Relaxed structures: Al4SbAs3

Biaxial strain was applied to Al4SbAs3 in the (001) plane. Positive strain is tensile. The atoms and the rest of the lattice relaxed, so that the only stress is the imposed one.

Al4SbAs3 (P-43m), -0.75% biaxial strain in the (001) plane, relaxed in PBE (VASP):
{"group": "P-42m", "cell": {"a": 5.815, "c": 5.9}, "sites": [["Al", "4n", 0.2408, 0.2408, 0.7409], ["As", "1a", 0, 0, 0], ["As", "2f", 0, 0.5, 0.5], ["Sb", "1d", 0.5, 0.5, 0]]}

Al4SbAs3 (P-43m), +0.75% biaxial strain in the (001) plane, relaxed in PBE (VASP):
{"group": "P-42m", "cell": {"a": 5.903, "c": 5.817}, "sites": [["Al", "4n", 0.241, 0.241, 0.7409], ["As", "1a", 0, 0, 0], ["As", "2f", 0, 0.5, 0.5], ["Sb", "1d", 0.5, 0.5, 0]]}

Al4SbAs3 (P-43m), +1.5% biaxial strain in the (001) plane, relaxed in PBE (VASP):
{"group": "P-42m", "cell": {"a": 5.947, "c": 5.775}, "sites": [["Al", "4n", 0.2411, 0.2411, 0.7409], ["As", "1a", 0, 0, 0], ["As", "2f", 0, 0.5, 0.5], ["Sb", "1d", 0.5, 0.5, 0]]}

Al4SbAs3 (P-43m), +1.5% biaxial strain in the (001) plane, other dimensions held, relaxed in PBE (VASP):
{"group": "P-42m", "cell": {"a": 5.947, "c": 5.859}, "sites": [["Al", "4n", 0.2412, 0.2412, 0.7411], ["As", "1a", 0, 0, 0], ["As", "2f", 0, 0.5, 0.5], ["Sb", "1d", 0.5, 0.5, 0]]}
